BaSrPb2O6 (Cmmm)

BaSrPb2O6 was derived from SrHfO3 (P4/mbm) by replacing 50% of the Sr by Ba in an ordered pattern, then replacing Hf by Pb.

Structure relaxed by PBE in a DFT program. Also run on that structure: the hybrid HSE06. Relaxed separately: the machine-learned potential SevenNet-0 and r2SCAN.

Computing times, on virtual CPUs of a shared Intel Xeon (Granite Rapids) server
Method | k-points | One run
PBE | 6×6×8 | 27 s on 1 CPU
r2SCAN | 6×6×8 | 2.5 min on 1 CPU
HSE06 | 3×3×4 | 3.8 min on 1 CPU
SevenNet-0 | n/a | under 1 s on 1 CPU
One run is the wall time to compute the 10-atom cell from scratch, at fixed geometry with those k-points, plus any analysis of its bands, orbitals and charges, which differs between methods.

A machine-learned potential finds that this structure, once disturbed, distorts and gains at least 31 meV per atom. Spin-orbit coupling is left out of the properties listed below, though the crystal holds Pb.

Property | PBE | HSE06 | SevenNet-0 | r2SCAN
Band gap (eV) | 0.06 | 0.48 | n/a | 0.25
Formation energy (eV/atom) | −1.657 | n/a | −1.727 | −1.892
Volume per atom (Å³) | 15.92 | n/a | 16.00 | 15.33
Bulk modulus (GPa) | 102 | n/a | 101 | n/a
Shear modulus (GPa) | 51 | n/a | 50 | n/a
Debye temperature from elasticity (K) | 339 | n/a | 337 | n/a

At 0 K, PBE finds it unstable, with imaginary vibration at the zone centre (down to 81i cm⁻¹).

data_BaSrPb2O6
_symmetry_space_group_name_H-M 'Cmmm'
_symmetry_Int_Tables_number 65
_cell_length_a 8.475
_cell_length_b 8.519
_cell_length_c 4.409
_cell_angle_alpha 90
_cell_angle_beta 90
_cell_angle_gamma 90
loop_
_atom_site_label
_atom_site_fract_x
_atom_site_fract_y
_atom_site_fract_z
O1 0.1816 0 0.5
O2 0 0.3111 0.5
O3 0.25 0.25 0
Ba1 0 0.5 0
Sr1 0 0 0
Pb1 0.25 0.25 0.5

Ba has 8 O at 2.73 to 3.00 Å; Sr has 8 O at 2.69 to 3.00 Å; Pb has 6 O at 2.18 to 2.21 Å.